Computed properties of In3Na5O4 (Pm)

In3Na5O4 was modelled from In3Cu5O4 (Pm; itself made from Cu2O by substitution) by replacing Cu by Na.

Structure relaxed by PBEsol in the program VASP. Relaxed separately: the machine-learned potential SevenNet-l3i5.

Computing times, on virtual CPUs of a shared server
Method | k-points | One run
PBEsol (VASP) | 7×5×7 | 3.4 min on 6 CPUs
SevenNet-l3i5 | n/a | under 1 s on 1 CPU
One run is the wall time to compute the 12-atom cell from scratch, at fixed geometry with those k-points, plus any analysis of its bands, orbitals and charges, which differs between methods.

An atom moved by 1.8 Å as the cell relaxed, so its bonds may not be those that it was built with. The cell's proportions changed by 29% as it relaxed. A machine-learned potential finds that this structure, once disturbed, distorts and gains at least 123 meV per atom.

Property | Method and value
Band gap (eV) | PBEsol gives 0.28
Formation energy (eV/atom) | PBEsol gives −1.042, SevenNet-l3i5 gives −1.032
Volume per atom (Å³) | PBEsol gives 18.97, SevenNet-l3i5 gives 20.61

Local-orbital PBE in the program CP2K has no result, as its relaxation didn't settle in 14 steps.

At 0 K, SevenNet-l3i5 finds it unstable, with imaginary vibration at the zone centre (down to 39i cm⁻¹).

The crystal is monoclinic, Pm (No. 6), with a = 6.002 Å, b = 6.303 Å, c = 6.629 Å, β = 114.8°. Its sites are O 1a (0.764, 0, 0.424), 1a (0.691, 0, 0.927), 1b (0.773, 1/2, 0.199), 1b (0.955, 1/2, 0.688); Na 1a (0.489, 0, 0.569), 2c (0.935, 0.263, 0.952), 1b (0.545, 1/2, 0.417), 1b (0.409, 1/2, 0.883); In 2c (0.018, 0.263, 0.451), 1a (0.469, 0, 0.087).